Relaxed structures: LaOH

In LaOH at 9 GPa, every La atom was replaced by Sc, Sb or Lu. Each began in the structure of LaOH, and the atoms and the lattice relaxed at 9 GPa within its symmetry.

ScOH (Fddd), at 9 GPa, relaxed in PBE:
{"group": "Fddd", "origin": 2, "cell": {"a": 6.713, "b": 7.794, "c": 9.759}, "sites": [["H", "16d", 0, 0, 0.5], ["O", "16g", 0.125, 0.125, 0.26], ["Sc", "16f", 0.125, 0.3302, 0.125]]}

SbOH (Fddd), at 9 GPa, relaxed in PBE:
{"group": "Fddd", "origin": 2, "cell": {"a": 7.458, "b": 7.642, "c": 10.916}, "sites": [["H", "16d", 0, 0, 0.5], ["O", "16g", 0.125, 0.125, 0.2523], ["Sb", "16f", 0.125, 0.3547, 0.125]]}

LuOH (Fddd), at 9 GPa, relaxed in PBE (doubtful):
{"group": "Fddd", "origin": 2, "cell": {"a": 7.111, "b": 8.126, "c": 10.274}, "sites": [["H", "16d", 0, 0, 0.5], ["Lu", "16f", 0.125, 0.3331, 0.125], ["O", "16g", 0.125, 0.125, 0.2591]]}
